Relaxed structures: Ga4Al3P2As5

One point defect at a time was put into Ga4Al3P2As5: As-on-Ga antisite (site 4 of 4); As vacancy (site 5 of 5). The perfect cell has 42 atoms. Its lattice was held, and the atoms relaxed.

Ga4Al3P2As5 (Cm), relaxed in HSE06:
{"group": "Cm", "cell": {"a": 13.182, "b": 3.977, "c": 11.914, "beta": 95.74}, "sites": [["Al", "2a", 0.0705, 0.5, 0.2915], ["Al", "2a", 0.2828, 0, 0.1376], ["Al", "2a", 0.427, 0, 0.7147], ["As", "2a", 0.1068, 0.5, 0.6786], ["As", "2a", 0.2489, 0.5, 0.248], ["As", "2a", 0.3218, 0, 0.5333], ["As", "2a", 0.3926, 0.5, 0.824], ["As", "2a", 0.4651, 0, 0.1095], ["Ga", "2a", 0.0048, 0, 0.0016], ["Ga", "2a", 0.141, 0, 0.5678], ["Ga", "2a", 0.2125, 0.5, 0.8613], ["Ga", "2a", 0.3615, 0.5, 0.4257], ["P", "2a", 0.0365, 0, 0.3929], ["P", "2a", 0.1782, 0, 0.9634]]}

Ga4Al3P2As5 (Cm), relaxed in PBEsol:
{"group": "Cm", "cell": {"a": 13.14, "b": 3.966, "c": 11.876, "beta": 95.73}, "sites": [["Al", "2a", 0.0706, 0.5, 0.292], ["Al", "2a", 0.2828, 0, 0.1372], ["Al", "2a", 0.4269, 0, 0.7148], ["As", "2a", 0.1071, 0.5, 0.6786], ["As", "2a", 0.2492, 0.5, 0.2481], ["As", "2a", 0.3215, 0, 0.533], ["As", "2a", 0.3924, 0.5, 0.8246], ["As", "2a", 0.4655, 0, 0.1093], ["Ga", "2a", 0.005, 0, 0.0016], ["Ga", "2a", 0.141, 0, 0.5678], ["Ga", "2a", 0.2124, 0.5, 0.8612], ["Ga", "2a", 0.3615, 0.5, 0.4257], ["P", "2a", 0.0363, 0, 0.3936], ["P", "2a", 0.1779, 0, 0.9627]]}

Ga4Al3P2As5 (Cm), relaxed in r2SCAN:
{"group": "Cm", "cell": {"a": 13.159, "b": 3.97, "c": 11.894, "beta": 95.74}, "sites": [["Al", "2a", 0.0706, 0.5, 0.2916], ["Al", "2a", 0.283, 0, 0.1377], ["Al", "2a", 0.427, 0, 0.7148], ["As", "2a", 0.1069, 0.5, 0.6786], ["As", "2a", 0.2491, 0.5, 0.2481], ["As", "2a", 0.3217, 0, 0.5333], ["As", "2a", 0.3924, 0.5, 0.8241], ["As", "2a", 0.4653, 0, 0.1093], ["Ga", "2a", 0.0048, 0, 0.0014], ["Ga", "2a", 0.1411, 0, 0.5679], ["Ga", "2a", 0.2124, 0.5, 0.8611], ["Ga", "2a", 0.3613, 0.5, 0.4258], ["P", "2a", 0.0363, 0, 0.3933], ["P", "2a", 0.1781, 0, 0.9632]]}

Ga4Al3P2As5 (Cm), relaxed in r2SCAN+D3(BJ)-ATM:
{"group": "Cm", "cell": {"a": 13.112, "b": 3.956, "c": 11.851, "beta": 95.74}, "sites": [["Al", "2a", 0.0706, 0.5, 0.2916], ["Al", "2a", 0.283, 0, 0.1376], ["Al", "2a", 0.427, 0, 0.7148], ["As", "2a", 0.1069, 0.5, 0.6786], ["As", "2a", 0.2491, 0.5, 0.2481], ["As", "2a", 0.3217, 0, 0.5333], ["As", "2a", 0.3924, 0.5, 0.8242], ["As", "2a", 0.4653, 0, 0.1093], ["Ga", "2a", 0.0048, 0, 0.0014], ["Ga", "2a", 0.1411, 0, 0.5679], ["Ga", "2a", 0.2124, 0.5, 0.8611], ["Ga", "2a", 0.3613, 0.5, 0.4258], ["P", "2a", 0.0363, 0, 0.3933], ["P", "2a", 0.1781, 0, 0.9631]]}

A neutral As-on-Ga antisite (site 4 of 4) in Ga4Al3P2As5 (Cm), 42-atom cell, relaxed in HSE06:
42
Lattice="6.5909 -5.9654 0.0018 -6.5909 -5.9654 -0.0018 1.195 0 -11.8544" pbc="T T T"
P -1.2 -7.943 -11.44
P 5.405 -5.965 -11.438
P -1.2 -3.988 -11.44
Ga 4.816 -7.958 -10.255
Ga 4.816 -3.973 -10.255
Ga -1.787 -5.965 -10.222
As 2.414 -7.945 -9.765
As -4.198 -5.965 -9.775
As 2.414 -3.986 -9.765
Al 1.842 -9.937 -8.483
Al 1.784 -5.965 -8.485
Al 1.842 -1.994 -8.483
As -0.566 -9.86 -8.121
As -0.62 -5.965 -8.055
As -0.566 -2.071 -8.121
Ga -1.185 -7.945 -6.725
As 5.412 -5.965 -6.716
Ga -1.185 -3.986 -6.725
As -3.608 -7.955 -6.323
As 2.844 -5.965 -6.305
As -3.608 -3.976 -6.323
Ga 2.309 -7.974 -5.031
Ga -4.22 -5.965 -5.032
Ga 2.309 -3.957 -5.031
P -0.029 -7.966 -4.646
P -0.029 -3.965 -4.646
P 6.663 -5.965 -4.517
Al -0.584 -9.937 -3.422
Al -0.562 -5.965 -3.447
Al -0.584 -1.993 -3.422
As 3.6 -7.951 -2.941
As -2.956 -5.965 -2.939
As 3.6 -3.98 -2.941
Al -3.562 -7.95 -1.646
Al 3.024 -5.965 -1.634
Al -3.562 -3.981 -1.646
As 0.597 -9.931 -1.28
As 0.599 -5.965 -1.288
As 0.597 -2 -1.28
Ga -0.059 -7.949 -0.007
Ga 6.537 -5.965 -0.027
Ga -0.059 -3.982 -0.007

A neutral As-on-Ga antisite (site 4 of 4) in Ga4Al3P2As5 (Cm), 42-atom cell, relaxed in PBEsol:
42
Lattice="6.5702 -5.9491 0.0027 -6.5702 -5.9491 -0.0027 1.1898 0 -11.8161" pbc="T T T"
P -1.195 -7.921 -11.395
P 5.391 -5.949 -11.391
P -1.195 -3.977 -11.395
Ga 4.803 -7.936 -10.22
Ga -1.778 -5.949 -10.186
Ga 4.803 -3.962 -10.22
As -4.182 -5.949 -9.751
As 2.409 -7.924 -9.741
As 2.409 -3.974 -9.741
Al 1.841 -9.91 -8.456
Al 1.784 -5.949 -8.458
Al 1.841 -1.988 -8.456
As -0.564 -9.824 -8.093
As -0.564 -2.074 -8.093
As -0.618 -5.949 -8.026
Ga -1.181 -7.92 -6.701
As 5.397 -5.949 -6.699
Ga -1.181 -3.979 -6.701
As -3.593 -7.935 -6.298
As 2.842 -5.949 -6.274
As -3.593 -3.964 -6.298
Ga 2.301 -7.954 -5.01
Ga -4.211 -5.949 -5.023
Ga 2.301 -3.944 -5.01
P -0.026 -7.943 -4.638
P -0.026 -3.955 -4.638
P 6.635 -5.949 -4.522
Al -0.588 -9.908 -3.419
Al -0.561 -5.949 -3.441
Al -0.588 -1.99 -3.419
As 3.582 -7.93 -2.929
As -2.954 -5.949 -2.936
As 3.582 -3.969 -2.929
Al -3.553 -7.926 -1.636
Al 3.011 -5.949 -1.619
Al -3.553 -3.973 -1.636
As 0.589 -9.905 -1.278
As 0.59 -5.949 -1.279
As 0.589 -1.993 -1.278
Ga -0.063 -7.929 -0.008
Ga 6.513 -5.949 -0.027
Ga -0.063 -3.969 -0.008

A neutral As-on-Ga antisite (site 4 of 4) in Ga4Al3P2As5 (Cm), 42-atom cell, relaxed in r2SCAN:
42
Lattice="6.5796 -5.9557 0.002 -6.5796 -5.9557 -0.002 1.1926 0 -11.8344" pbc="T T T"
P -1.197 -7.929 -11.42
P 5.397 -5.956 -11.416
P -1.197 -3.982 -11.42
Ga 4.81 -7.946 -10.237
Ga -1.783 -5.956 -10.203
Ga 4.81 -3.965 -10.237
As 2.413 -7.931 -9.751
As -4.189 -5.956 -9.759
As 2.413 -3.98 -9.751
Al 1.841 -9.919 -8.47
Al 1.783 -5.956 -8.472
Al 1.841 -1.992 -8.47
As -0.563 -9.833 -8.111
As -0.563 -2.079 -8.111
As -0.619 -5.956 -8.04
Ga -1.185 -7.93 -6.714
As 5.404 -5.956 -6.707
Ga -1.185 -3.982 -6.714
As -3.601 -7.943 -6.312
As 2.833 -5.956 -6.29
As -3.601 -3.969 -6.312
Ga 2.305 -7.962 -5.022
Ga -4.212 -5.956 -5.026
Ga 2.305 -3.95 -5.022
P -0.028 -7.953 -4.642
P -0.028 -3.958 -4.642
P 6.656 -5.956 -4.508
Al -0.585 -9.92 -3.416
Al -0.563 -5.956 -3.442
Al -0.585 -1.991 -3.416
As 3.59 -7.938 -2.936
As -2.955 -5.956 -2.936
As 3.59 -3.973 -2.936
Al -3.559 -7.936 -1.644
Al 3.016 -5.956 -1.631
Al -3.559 -3.975 -1.644
As 0.592 -9.915 -1.275
As 0.595 -5.956 -1.283
As 0.592 -1.997 -1.275
Ga -0.058 -7.936 -0.005
Ga 6.526 -5.956 -0.023
Ga -0.058 -3.975 -0.005

A neutral As-on-Ga antisite (site 4 of 4) in Ga4Al3P2As5 (Cm), 42-atom cell, relaxed in r2SCAN+D3(BJ)-ATM:
42
Lattice="6.5561 -5.9345 0.0021 -6.5561 -5.9345 -0.0021 1.1883 0 -11.7917" pbc="T T T"
P -1.193 -7.901 -11.378
P 5.378 -5.934 -11.373
P -1.193 -3.968 -11.378
Ga 4.793 -7.917 -10.2
Ga -1.776 -5.934 -10.166
Ga 4.793 -3.951 -10.2
As 2.405 -7.903 -9.716
As -4.174 -5.934 -9.724
As 2.405 -3.966 -9.716
Al 1.835 -9.884 -8.44
Al 1.776 -5.934 -8.442
Al 1.835 -1.985 -8.44
As -0.561 -9.798 -8.082
As -0.561 -2.071 -8.082
As -0.618 -5.934 -8.011
Ga -1.18 -7.902 -6.69
As 5.384 -5.934 -6.683
Ga -1.18 -3.967 -6.69
As -3.588 -7.914 -6.289
As 2.823 -5.934 -6.267
As -3.588 -3.955 -6.289
Ga 2.297 -7.934 -5.003
Ga -4.197 -5.934 -5.009
Ga 2.297 -3.935 -5.003
P -0.028 -7.925 -4.625
P -0.028 -3.944 -4.625
P 6.632 -5.934 -4.491
Al -0.584 -9.885 -3.405
Al -0.561 -5.934 -3.43
Al -0.584 -1.984 -3.405
As 3.577 -7.91 -2.925
As -2.943 -5.934 -2.926
As 3.577 -3.959 -2.925
Al -3.547 -7.907 -1.638
Al 3.005 -5.934 -1.624
Al -3.547 -3.961 -1.638
As 0.59 -9.879 -1.271
As 0.592 -5.934 -1.278
As 0.59 -1.99 -1.271
Ga -0.058 -7.908 -0.005
Ga 6.502 -5.934 -0.024
Ga -0.058 -3.961 -0.005

A neutral As vacancy (site 5 of 5) in Ga4Al3P2As5 (Cm), 42-atom cell, spin-polarized, relaxed in HSE06:
41
Lattice="6.5909 -5.9654 0.0018 -6.5909 -5.9654 -0.0018 1.195 0 -11.8544" pbc="T T T"
P -1.189 -7.932 -11.464
P -1.189 -3.999 -11.464
P 5.359 -5.965 -11.434
Ga 4.804 -7.972 -10.245
Ga -1.734 -5.965 -10.211
Ga 4.804 -3.959 -10.245
As 2.397 -7.962 -9.76
As -4.179 -5.965 -9.788
As 2.397 -3.969 -9.76
Al 1.81 -9.962 -8.466
Al 1.816 -5.965 -8.458
Al 1.81 -1.969 -8.466
As -0.61 -9.943 -8.066
As -0.61 -1.988 -8.066
As -0.599 -5.965 -8.033
Ga -1.219 -7.96 -6.75
Ga -1.219 -3.971 -6.75
Ga 5.405 -5.965 -6.733
As -3.632 -7.92 -6.297
As 2.978 -5.965 -6.29
As -3.632 -4.011 -6.297
Ga 2.363 -7.977 -5.022
Ga 2.363 -3.954 -5.022
Ga -4.193 -5.965 -4.843
P -0.036 -7.984 -4.673
P -0.036 -3.947 -4.673
P 6.559 -5.965 -4.649
Al -0.335 -5.965 -3.52
Al -0.637 -9.961 -3.438
Al -0.637 -1.97 -3.438
As 3.564 -8.124 -2.878
As 3.564 -3.806 -2.878
Al -3.537 -7.51 -1.679
Al 3.036 -5.965 -1.67
Al -3.537 -4.421 -1.679
As 0.617 -9.99 -1.325
As 0.577 -5.965 -1.285
As 0.617 -1.941 -1.325
Ga -0.042 -7.997 -0.024
Ga 6.492 -5.965 -0.021
Ga -0.042 -3.934 -0.024

A neutral As vacancy (site 5 of 5) in Ga4Al3P2As5 (Cm), 42-atom cell, spin-polarized, relaxed in PBEsol:
41
Lattice="6.5702 -5.9491 0.0027 -6.5702 -5.9491 -0.0027 1.1898 0 -11.8161" pbc="T T T"
P -1.155 -7.915 -11.458
P -1.155 -3.983 -11.458
P 5.381 -5.949 -11.397
Ga 4.808 -7.952 -10.219
Ga -1.713 -5.949 -10.204
Ga 4.808 -3.946 -10.219
As -4.146 -5.949 -9.762
As 2.41 -7.952 -9.721
As 2.41 -3.946 -9.721
Al 1.817 -9.945 -8.415
Al 1.795 -5.949 -8.443
Al 1.817 -1.953 -8.415
As -0.607 -9.9 -8.036
As -0.626 -5.949 -8.001
As -0.607 -1.998 -8.036
Ga -1.226 -7.943 -6.688
Ga 5.389 -5.949 -6.732
Ga -1.226 -3.955 -6.688
As 2.961 -5.949 -6.286
As -3.638 -7.912 -6.221
As -3.638 -3.987 -6.221
Ga 2.275 -7.908 -5
Ga 2.275 -3.991 -5
Ga -4.161 -5.949 -4.774
P 6.574 -5.949 -4.667
P -0.1 -7.886 -4.597
P -0.1 -4.012 -4.597
Al -0.596 -9.933 -3.464
Al -0.596 -1.965 -3.464
Al -0.819 -5.949 -3.33
As 3.578 -8 -2.92
As 3.578 -3.898 -2.92
Al -3.431 -7.676 -1.773
Al -3.431 -4.222 -1.773
Al 3.007 -5.949 -1.639
As 0.677 -9.966 -1.349
As 0.567 -5.949 -1.289
As 0.677 -1.933 -1.349
Ga 0.002 -7.968 -0.027
Ga 6.52 -5.949 -0.04
Ga 0.002 -3.93 -0.027

A neutral As vacancy (site 5 of 5) in Ga4Al3P2As5 (Cm), 42-atom cell, spin-polarized, relaxed in r2SCAN:
41
Lattice="6.5796 -5.9557 0.002 -6.5796 -5.9557 -0.002 1.1926 0 -11.8344" pbc="T T T"
P -1.18 -7.922 -11.435
P 5.351 -5.956 -11.418
P -1.18 -3.989 -11.435
Ga 4.799 -7.954 -10.223
Ga -1.728 -5.956 -10.188
Ga 4.799 -3.958 -10.223
As -4.168 -5.956 -9.774
As 2.397 -7.947 -9.745
As 2.397 -3.965 -9.745
Al 1.81 -9.945 -8.455
Al 1.81 -1.967 -8.455
Al 1.815 -5.956 -8.441
As -0.606 -9.929 -8.051
As -0.606 -1.983 -8.051
As -0.6 -5.956 -8.012
Ga -1.216 -7.954 -6.736
Ga 5.411 -5.956 -6.714
Ga -1.216 -3.957 -6.736
As -3.625 -7.919 -6.29
As 2.983 -5.956 -6.278
As -3.625 -3.992 -6.29
Ga 2.346 -7.954 -5.013
Ga 2.346 -3.958 -5.013
Ga -4.135 -5.956 -4.848
P -0.046 -7.959 -4.661
P -0.046 -3.953 -4.661
P 6.587 -5.956 -4.642
Al -0.491 -5.956 -3.498
Al -0.624 -9.945 -3.442
Al -0.624 -1.966 -3.442
As 3.563 -8.092 -2.884
As 3.563 -3.82 -2.884
Al -3.524 -7.547 -1.673
Al 3.011 -5.956 -1.668
Al -3.524 -4.365 -1.673
As 0.617 -9.97 -1.321
As 0.552 -5.956 -1.302
As 0.617 -1.941 -1.321
Ga -0.036 -7.974 -0.023
Ga 6.486 -5.956 -0.022
Ga -0.036 -3.938 -0.023

A neutral As vacancy (site 5 of 5) in Ga4Al3P2As5 (Cm), 42-atom cell, spin-polarized, relaxed in r2SCAN+D3(BJ)-ATM:
41
Lattice="6.5561 -5.9345 0.0021 -6.5561 -5.9345 -0.0021 1.1883 0 -11.7917" pbc="T T T"
P -1.17 -7.897 -11.383
P 5.323 -5.934 -11.389
P -1.17 -3.972 -11.383
Ga 4.783 -7.918 -10.185
Ga 4.783 -3.951 -10.185
Ga -1.716 -5.934 -10.144
As 2.391 -7.913 -9.711
As -4.15 -5.934 -9.744
As 2.391 -3.956 -9.711
Al 1.808 -9.909 -8.432
Al 1.818 -5.934 -8.398
Al 1.808 -1.96 -8.432
As -0.596 -9.899 -8.025
As -0.593 -5.934 -7.973
As -0.596 -1.97 -8.025
Ga -1.2 -7.937 -6.709
Ga 5.423 -5.934 -6.675
Ga -1.2 -3.931 -6.709
As -3.604 -7.914 -6.274
As -3.604 -3.955 -6.274
As 2.994 -5.934 -6.242
Ga 2.321 -7.914 -4.981
Ga 2.321 -3.955 -4.981
Ga -4.047 -5.934 -4.872
P -0.059 -7.917 -4.634
P 6.624 -5.934 -4.611
P -0.059 -3.952 -4.634
Al -0.697 -5.934 -3.495
Al -0.61 -9.908 -3.434
Al -0.61 -1.961 -3.434
As 3.556 -8.056 -2.872
As 3.556 -3.813 -2.872
Al -3.506 -7.541 -1.652
Al 2.97 -5.934 -1.671
Al -3.506 -4.328 -1.652
As 0.617 -9.929 -1.313
As 0.506 -5.934 -1.345
As 0.617 -1.94 -1.313
Ga -0.031 -7.928 -0.028
Ga 6.46 -5.934 -0.028
Ga -0.031 -3.941 -0.028
